Relaxed structures: InAl3PAs3

One point defect at a time was put into InAl3PAs3: As vacancy (site 1 of 6); P interstitial. The perfect cell has 32 atoms. Its lattice was held, and the atoms relaxed.

A neutral As vacancy (site 1 of 6) in InAl3PAs3 (Pm), 32-atom cell, spin-polarized, relaxed in r2SCAN:
31
Lattice="0 -8.1018 0 8.1043 0 -0.0006 -0.0009 4.0509 11.4702" pbc="T T T"
Al 4.154 -4.051 0.025
Al 8.098 -4.051 0.027
P 0.005 -6.099 1.292
P 0.005 -2.002 1.292
As 4.235 -6.129 1.377
As 4.235 -1.973 1.377
In 2.057 -6.038 2.795
In 2.057 -2.064 2.795
In 6.299 -6.406 3.16
In 6.299 -1.696 3.16
P 1.93 0 4.322
P 1.978 -4.051 4.413
As 6.075 -4.051 4.397
Al 7.939 0 5.465
Al 3.985 -4.051 5.688
Al 8.098 -4.051 5.776
Al 3.532 0 6
As 8.072 -1.949 7.085
As 8.072 1.949 7.085
As 4.022 -2.049 7.174
As 4.022 2.049 7.174
Al 1.966 -1.979 8.601
Al 6.101 -2.004 8.568
Al 1.966 1.979 8.601
Al 6.101 2.004 8.568
As 2.007 -4.051 9.965
As 6.102 -4.051 9.958
As 6.114 0 10.002
As 2.057 0 10.092
Al 0.018 -4.051 11.439
Al 4.068 -4.051 11.384

A neutral As vacancy (site 1 of 6) in InAl3PAs3 (Pm), 32-atom cell, spin-polarized, relaxed in PBEsol:
31
Lattice="0 -8.0943 0 8.0962 0 -0.0008 -0.0011 4.0472 11.4319" pbc="T T T"
Al 4.161 -4.047 0.043
Al 8.088 -4.047 0.04
P 0 -6.097 1.3
P 0 -1.997 1.3
As 4.249 -6.131 1.391
As 4.249 -1.963 1.391
In 2.058 -6.034 2.783
In 2.058 -2.061 2.783
In 6.303 -6.417 3.169
In 6.303 -1.678 3.169
P 1.908 0 4.291
P 1.97 -4.047 4.387
As 6.07 -4.047 4.372
Al 7.893 0 5.407
Al 3.974 -4.047 5.659
Al 8.091 -4.047 5.759
Al 3.519 0 5.969
As 8.067 -1.931 7.045
As 8.067 1.931 7.045
As 4.02 -2.051 7.149
As 4.02 2.051 7.149
Al 6.101 -2.002 8.534
Al 6.101 2.002 8.534
Al 1.961 -1.966 8.569
Al 1.961 1.966 8.569
As 1.999 -4.047 9.927
As 6.098 -4.047 9.924
As 6.111 0 9.972
As 2.061 0 10.079
Al 4.061 -4.047 11.344
Al 0.016 -4.047 11.407

A neutral P interstitial in InAl3PAs3 (Pm), 32-atom cell, relaxed in r2SCAN:
33
Lattice="0 -8.1018 0 8.1043 0 -0.0006 -0.0009 4.0509 11.4702" pbc="T T T"
P 7.756 -6.203 0.946
As 4.009 -6.103 1.254
As 4.034 -2.066 1.294
P 8.093 -2.052 1.287
P 1.553 -5.35 1.484
In 6.11 -2.039 2.84
In 6.105 -6.121 2.896
In 1.972 -2.138 2.852
In 2.298 -6.082 3.673
As 6.171 -4.054 4.475
As 6.108 -0.052 4.508
P 2.054 -0.23 4.611
P 2.142 -3.848 4.748
Al 0.075 -4.021 5.889
Al 4.167 -3.977 5.918
Al 4.061 -0.084 5.878
Al 0.046 -0.05 5.874
As 0.017 2.016 7.193
As 4.044 2.015 7.154
As 0.003 -2.033 7.302
As 4.137 -2.019 7.357
Al 6.056 2.001 8.538
Al 2.044 -2.031 8.65
Al 2.041 2.036 8.573
Al 6.132 -2.001 8.745
As 1.988 -4.077 10.01
As 6.019 -4.127 9.966
As 2.034 0.031 9.951
As 6.115 0.079 10.017
Al 4.062 -0.003 11.34
Al 8.028 3.885 11.339
Al 0.048 0.02 11.421
Al 4.015 3.992 11.379

A neutral P interstitial in InAl3PAs3 (Pm), 32-atom cell, relaxed in PBEsol:
33
Lattice="0 -8.0943 0 8.0962 0 -0.0008 -0.0011 4.0472 11.4319" pbc="T T T"
P 7.804 -6.174 0.959
As 4.007 -6.113 1.244
As 4.03 -2.075 1.291
P 8.077 -2.056 1.288
P 1.629 -5.309 1.488
In 1.965 -2.168 2.827
In 6.099 -2.032 2.833
In 6.109 -6.11 2.876
In 2.301 -6.082 3.7
As 6.159 -4.049 4.452
As 6.096 -0.045 4.486
P 2.046 -0.262 4.581
P 2.133 -3.831 4.743
Al 0.046 -0.056 5.844
Al 4.047 -0.089 5.849
Al 0.066 -4.016 5.867
Al 4.165 -3.967 5.899
As 4.027 2.013 7.119
As 0.013 2.01 7.159
As 4.138 -2.013 7.343
As 8.088 -2.031 7.278
Al 2.032 2.032 8.543
Al 6.044 2.008 8.495
Al 2.037 -2.032 8.614
Al 6.129 -1.991 8.736
As 6.021 -4.121 9.94
As 2.016 0.025 9.923
As 1.983 -4.073 9.974
As 6.091 0.096 9.984
Al 4.041 -0.015 11.304
Al 8.03 3.888 11.315
Al 4.01 3.973 11.333
Al 0.021 0.029 11.369
